Relaxed structures: V2O5

In V2O5, one V atom in 8 (4-fold site) was replaced by Li, Al or Ni. All runs used one cell of 28 atoms, in which the atoms and the lattice relaxed.

V2O5 (P21/m), relaxed in BEEF-vdW (VASP):
{"group": "P2_1/m", "cell": {"a": 6.43, "b": 3.558, "c": 7.686, "beta": 90.61}, "sites": [["O", "2e", 0.0397, 0.75, 0.7826], ["O", "2e", 0.1491, 0.25, 0.5329], ["O", "2e", 0.2603, 0.75, 0.3177], ["O", "2e", 0.3093, 0.25, 0.0353], ["O", "2e", 0.437, 0.75, 0.6739], ["V", "2e", 0.1978, 0.75, 0.5981], ["V", "2e", 0.2505, 0.25, 0.2348]]}

Li substituting for V (4-fold site) in V2O5 (P21/m), 1 in 8, spin-polarized, relaxed in r2SCAN+D3(BJ) (our DFT code):
28
Lattice="0 -7.1298 0 6.3045 -3.5649 0.0608 0.0606 3.5649 7.0471" pbc="T T T"
O 0.283 -0.891 1.331
V 4.818 -4.456 1.444
V 4.436 -8.021 1.564
O 0.018 -4.456 1.609
O 4.706 -6.241 2.085
O 4.706 -2.672 2.085
O 3.08 -4.456 2.276
O 2.768 -0.891 2.323
V 1.187 -0.891 2.875
Li 1.306 -4.456 3.119
O 0.846 -2.568 3.329
O 0.846 0.785 3.329
O 5.357 -8.021 3.726
O 5.313 -4.456 3.761
V 5.192 -6.239 4.283
V 5.192 -2.673 4.283
O 3.607 -6.269 4.785
O 3.607 -2.644 4.785
O 1.69 -0.891 4.93
O 1.757 -4.456 5.105
V 1.753 -2.677 5.518
V 1.753 0.895 5.518
O 6.118 -6.249 5.693
O 6.118 -2.663 5.693
O 2.058 -2.547 7.046
O 4.369 -0.891 7.006
O 2.058 0.764 7.046
O 4.291 -4.456 7.059

Li substituting for V (4-fold site) in V2O5 (P21/m), 1 in 8, spin-polarized, relaxed in rVV10 (our DFT code):
28
Lattice="0 -7.2137 0 6.3684 -3.6068 0.0575 0.0563 3.6068 7.1752" pbc="T T T"
O 1.997 -6.218 0.021
O 1.997 -2.799 0.021
O 0.264 -0.902 1.377
V 4.783 -4.509 1.48
V 4.615 -8.115 1.559
O 0.076 -4.509 1.58
O 4.752 -6.308 2.144
O 4.752 -2.709 2.144
O 3.112 -4.509 2.315
O 2.846 -0.902 2.312
V 1.252 -0.902 2.844
Li 1.36 -4.509 3.113
O 0.855 -2.567 3.39
O 0.855 0.763 3.39
O 5.395 -8.115 3.822
O 5.259 -4.509 3.868
V 5.202 -6.322 4.355
V 5.202 -2.696 4.355
O 3.617 -6.368 4.908
O 3.617 -2.649 4.908
O 1.718 -0.902 5.048
O 1.77 -4.509 5.187
V 1.746 -2.714 5.643
V 1.746 0.911 5.643
O 6.169 -6.322 5.778
O 6.169 -2.695 5.778
O 4.402 -0.902 7.119
O 4.417 -4.509 7.158

Li substituting for V (4-fold site) in V2O5 (P21/m), 1 in 8, spin-polarized, relaxed in r2SCAN+rVV10 (our DFT code):
28
Lattice="0 -7.1336 0 6.2995 -3.5668 0.0533 0.0526 3.5668 6.9922" pbc="T T T"
O 2.004 -6.111 0.023
O 2.004 -2.806 0.023
O 0.284 -0.892 1.303
V 4.815 -4.459 1.413
V 4.431 -8.025 1.536
O 0.018 -4.459 1.576
O 4.701 -6.243 2.055
O 4.701 -2.674 2.055
O 3.076 -4.459 2.25
O 2.767 -0.892 2.305
V 1.183 -0.892 2.851
Li 1.301 -4.459 3.091
O 0.841 -2.571 3.302
O 0.841 0.787 3.302
O 5.35 -8.025 3.692
O 5.31 -4.459 3.722
V 5.182 -6.243 4.244
V 5.182 -2.674 4.244
O 3.595 -6.267 4.742
O 3.595 -2.65 4.742
O 1.683 -0.892 4.9
O 1.746 -4.459 5.078
V 1.744 -2.679 5.487
V 1.744 0.896 5.487
O 6.107 -6.25 5.658
O 6.107 -2.667 5.658
O 4.35 -0.892 6.922
O 4.268 -4.459 6.976

Li substituting for V (4-fold site) in V2O5 (P21/m), 1 in 8, spin-polarized, relaxed in HSE06+D3(BJ) (our DFT code):
28
Lattice="0 -7.0858 0 6.2566 -3.5429 0.1165 0.121 3.5429 7.1986" pbc="T T T"
O 4.157 -7.972 0.116
O 0.305 -0.886 1.415
V 4.826 -4.429 1.51
V 4.359 -7.972 1.646
O 6.209 -7.972 1.766
O 4.655 -6.197 2.155
O 4.655 -2.66 2.155
O 3.102 -4.429 2.357
O 2.726 -0.886 2.438
V 1.158 -0.886 3.013
Li 1.295 -4.429 3.181
O 0.846 -2.56 3.42
O 0.846 0.788 3.42
O 5.351 -7.972 3.847
O 5.348 -4.429 3.905
V 5.247 -6.207 4.464
V 5.247 -2.65 4.464
O 3.647 -6.22 4.915
O 3.647 -2.638 4.915
O 1.708 -0.886 5.028
O 1.778 -4.429 5.2
V 1.84 -2.661 5.602
V 1.84 0.889 5.602
O 6.106 -6.213 5.86
O 6.106 -2.644 5.86
O 2.097 -2.539 7.117
O 2.097 0.767 7.117
O 4.465 -0.886 7.239

Al substituting for V (4-fold site) in V2O5 (P21/m), 1 in 8, spin-polarized, relaxed in r2SCAN+D3(BJ) (our DFT code):
28
Lattice="0 -7.088 0 6.223 -3.544 0.0527 0.0499 3.544 7.0875" pbc="T T T"
O 0.196 -4.43 1.432
O 0.232 -0.886 1.405
V 4.514 -7.974 1.548
V 4.596 -4.43 1.551
O 4.628 -6.218 2.15
O 4.628 -2.642 2.15
O 2.749 -0.886 2.309
O 2.854 -4.43 2.408
V 1.189 -0.886 2.835
Al 1.116 -4.43 3.074
O 0.934 -2.639 3.29
O 0.934 0.867 3.29
O 5.431 -7.974 3.846
O 5.367 -4.43 3.812
V 5.09 -6.195 4.301
V 5.09 -2.665 4.301
O 3.538 -6.213 4.804
O 3.538 -2.647 4.804
O 1.65 -4.43 4.956
O 1.665 -0.886 4.954
V 1.674 -2.646 5.548
V 1.674 0.874 5.548
O 6.027 -6.18 5.728
O 6.027 -2.68 5.728
O 4.215 -4.43 7.117
O 2.04 -2.637 7.063
O 4.283 -0.886 7.122
O 2.04 0.865 7.063

Al substituting for V (4-fold site) in V2O5 (P21/m), 1 in 8, spin-polarized, relaxed in rVV10 (our DFT code):
28
Lattice="0 -7.1661 0 6.2826 -3.583 0.1149 0.1199 3.583 7.2466" pbc="T T T"
O 4.226 -4.479 0.078
O 0.187 -4.479 1.51
O 0.228 -0.896 1.461
V 4.644 -8.062 1.57
V 4.491 -4.479 1.644
O 4.71 -6.29 2.242
O 4.71 -2.668 2.242
O 2.816 -0.896 2.319
O 2.876 -4.479 2.406
V 1.221 -0.896 2.848
Al 1.19 -4.479 3.125
O 0.98 -2.654 3.394
O 0.98 0.862 3.394
O 5.552 -8.062 4.002
O 5.429 -4.479 3.983
V 5.204 -6.265 4.473
V 5.204 -2.692 4.473
O 3.622 -6.303 4.963
O 3.622 -2.654 4.963
O 1.736 -4.479 5.055
O 1.731 -0.896 5.15
V 1.756 -2.68 5.7
V 1.756 0.888 5.7
O 6.127 -6.271 5.929
O 6.127 -2.686 5.929
O 2.106 -2.715 7.243
O 2.106 0.923 7.243
O 4.419 -4.479 7.266

Al substituting for V (4-fold site) in V2O5 (P21/m), 1 in 8, spin-polarized, relaxed in r2SCAN+rVV10 (our DFT code):
28
Lattice="0 -7.0923 0 6.2209 -3.5461 0.0468 0.0437 3.5461 7.0322" pbc="T T T"
O 0.194 -4.433 1.402
O 0.234 -0.887 1.377
V 4.51 -7.979 1.521
V 4.595 -4.433 1.522
O 4.627 -6.221 2.121
O 4.627 -2.644 2.121
O 2.75 -0.887 2.293
O 2.853 -4.433 2.383
V 1.188 -0.887 2.811
Al 1.113 -4.433 3.046
O 0.93 -2.641 3.263
O 0.93 0.868 3.263
O 5.425 -7.979 3.812
O 5.364 -4.433 3.775
V 5.083 -6.199 4.264
V 5.083 -2.666 4.264
O 3.529 -6.216 4.763
O 3.529 -2.649 4.763
O 1.644 -4.433 4.929
O 1.659 -0.887 4.921
V 1.669 -2.648 5.516
V 1.669 0.875 5.516
O 6.02 -6.182 5.694
O 6.02 -2.684 5.694
O 4.195 -4.433 7.036
O 2.039 -2.635 7.032
O 4.273 -0.887 7.038
O 2.039 0.862 7.032

Al substituting for V (4-fold site) in V2O5 (P21/m), 1 in 8, spin-polarized, relaxed in HSE06+D3(BJ) (our DFT code):
28
Lattice="0 -7.0317 0 6.2039 -3.5158 0.0665 0.065 3.5158 7.1503" pbc="T T T"
O 4.164 -7.911 0.104
O 4.247 -4.395 0.108
O 0.255 -0.879 1.442
O 0.213 -4.395 1.454
V 4.491 -7.911 1.606
V 4.605 -4.395 1.604
O 4.619 -6.169 2.191
O 4.619 -2.62 2.191
O 2.728 -0.879 2.341
O 2.844 -4.395 2.442
V 1.184 -0.879 2.86
Al 1.107 -4.395 3.119
O 0.937 -2.613 3.335
O 0.937 0.855 3.335
O 5.35 -4.395 3.847
O 5.416 -7.911 3.881
V 5.088 -6.145 4.352
V 5.088 -2.645 4.352
O 3.554 -6.163 4.851
O 3.554 -2.627 4.851
O 1.657 -4.395 4.988
O 1.677 -0.879 4.991
V 1.677 -2.624 5.568
V 1.677 0.866 5.568
O 6.008 -6.129 5.763
O 6.008 -2.66 5.763
O 2.029 -2.619 7.065
O 2.029 0.861 7.065

Ni substituting for V (4-fold site) in V2O5 (P21/m), 1 in 8, spin-polarized, relaxed in r2SCAN+D3(BJ) (our DFT code) (doubtful: two programs disagree under rVV10):
28
Lattice="0 -7.1254 0 6.1755 -3.5627 -0.0006 -0.0109 3.5627 7.0828" pbc="T T T"
O 4.117 -4.453 0.034
O 0.246 -4.453 1.423
O 0.192 -0.891 1.399
V 4.664 -8.016 1.513
V 4.47 -4.453 1.551
O 4.517 -6.206 2.157
O 4.517 -2.7 2.157
O 2.721 -0.891 2.234
O 2.7 -4.453 2.462
V 1.193 -0.891 2.768
Ni 1 -4.453 3.072
O 0.87 -2.634 3.332
O 0.87 0.853 3.332
O 5.402 -8.016 3.698
O 5.245 -4.453 3.823
V 5.002 -6.207 4.226
V 5.002 -2.7 4.226
O 3.463 -6.317 4.746
O 3.463 -2.59 4.746
O 1.641 -4.453 4.905
O 1.579 -0.891 4.967
V 1.617 -2.659 5.514
V 1.617 0.877 5.514
O 5.933 -6.282 5.661
O 5.933 -2.624 5.661
O 2.009 -2.713 7.021
O 2.009 0.931 7.021
O 4.296 -4.453 7.071

Ni substituting for V (4-fold site) in V2O5 (P21/m), 1 in 8, spin-polarized, relaxed in rVV10 (our DFT code) (doubtful: two programs disagree under rVV10):
28
Lattice="0 -7.1988 0 6.244 -3.5994 0.055 0.0527 3.5994 7.2288" pbc="T T T"
O 4.11 -4.499 0.072
O 0.29 -4.499 1.448
O 0.196 -0.9 1.405
V 4.727 -8.099 1.569
V 4.416 -4.499 1.626
O 4.617 -6.283 2.222
O 4.617 -2.715 2.222
O 2.777 -0.9 2.249
O 2.788 -4.499 2.528
V 1.204 -0.9 2.757
Ni 1.067 -4.499 3.122
O 0.915 -2.638 3.422
O 0.915 0.838 3.422
O 5.502 -8.099 3.817
O 5.335 -4.499 3.963
V 5.116 -6.275 4.384
V 5.116 -2.724 4.384
O 3.544 -6.395 4.884
O 3.544 -2.604 4.884
O 1.712 -4.499 5.012
O 1.639 -0.9 5.178
V 1.694 -2.688 5.661
V 1.694 0.888 5.661
O 6.033 -6.363 5.842
O 6.033 -2.636 5.842
O 4.457 -4.499 7.242
O 2.074 -2.787 7.193
O 2.074 0.987 7.193

Ni substituting for V (4-fold site) in V2O5 (P21/m), 1 in 8, spin-polarized, relaxed in BEEF-vdW (VASP) (doubtful: it relaxed to a cell whose proportions differ from the given one's by over 8%):
28
Lattice="0 -7.1373 0 6.2804 -3.5687 0.1546 0.167 3.5687 7.935" pbc="T T T"
O 4.626 -8.029 0.37
O 4.129 -4.461 0.441
O 0.213 -0.892 1.646
O 0.376 -4.461 1.795
V 4.854 -8.029 1.943
V 4.479 -4.461 1.987
O 2.79 -0.892 2.457
O 4.679 -6.231 2.606
O 4.679 -2.691 2.606
O 2.866 -4.461 2.934
V 1.23 -0.892 2.985
Ni 1.122 -4.461 3.494
O 0.971 -2.573 3.768
O 0.971 0.789 3.768
O 5.591 -8.029 4.263
O 5.414 -4.461 4.405
V 5.227 -6.22 4.868
V 5.227 -2.701 4.868
O 3.645 -6.34 5.364
O 1.757 -4.461 5.394
O 3.645 -2.582 5.364
O 1.729 -0.892 5.772
V 1.783 -2.679 6.114
V 1.783 0.895 6.114
O 6.122 -6.307 6.318
O 6.122 -2.614 6.318
O 2.117 -2.869 7.648
O 2.117 1.085 7.648

Ni substituting for V (4-fold site) in V2O5 (P21/m), 1 in 8, spin-polarized, relaxed in r2SCAN+rVV10 (our DFT code):
28
Lattice="0 -7.1287 0 6.1715 -3.5644 -0.0062 -0.0173 3.5644 7.0268" pbc="T T T"
O 4.112 -4.455 0.001
O 0.244 -4.455 1.394
O 0.191 -0.891 1.373
V 4.657 -8.02 1.483
V 4.468 -4.455 1.519
O 4.513 -6.21 2.125
O 4.513 -2.701 2.125
O 2.723 -0.891 2.218
O 2.699 -4.455 2.438
V 1.192 -0.891 2.746
Ni 0.998 -4.455 3.044
O 0.865 -2.637 3.305
O 0.865 0.855 3.305
O 5.395 -8.02 3.663
O 5.242 -4.455 3.788
V 4.994 -6.21 4.19
V 4.994 -2.701 4.19
O 3.453 -6.32 4.707
O 3.453 -2.591 4.707
O 1.637 -4.455 4.876
O 1.572 -0.891 4.933
V 1.611 -2.66 5.483
V 1.611 0.877 5.483
O 5.924 -6.285 5.628
O 5.924 -2.626 5.628
O 4.274 -4.455 6.985
O 2.008 -2.709 6.991
O 2.008 0.927 6.991

Ni substituting for V (4-fold site) in V2O5 (P21/m), 1 in 8, spin-polarized, relaxed in HSE06+D3(BJ) (our DFT code):
28
Lattice="0 -7.0739 0 6.1643 -3.537 0.0053 -0.0042 3.537 7.1141" pbc="T T T"
O 4.314 -7.958 0.048
O 4.136 -4.421 0.096
O 0.211 -0.884 1.427
V 4.676 -7.958 1.55
O 0.252 -4.421 1.458
V 4.501 -4.421 1.59
O 4.513 -6.162 2.192
O 4.513 -2.68 2.192
O 2.705 -0.884 2.249
O 2.678 -4.421 2.467
V 1.204 -0.884 2.787
Ni 0.983 -4.421 3.103
O 0.88 -2.619 3.342
O 0.88 0.85 3.342
O 5.397 -7.958 3.724
O 5.225 -4.421 3.839
V 4.989 -6.159 4.248
V 4.989 -2.683 4.248
O 3.474 -6.266 4.772
O 3.474 -2.576 4.772
O 1.635 -4.421 4.911
O 1.588 -0.884 4.964
V 1.605 -2.637 5.512
V 1.605 0.869 5.512
O 5.919 -6.228 5.663
O 5.919 -2.614 5.663
O 1.989 -2.684 7
O 1.989 0.916 7
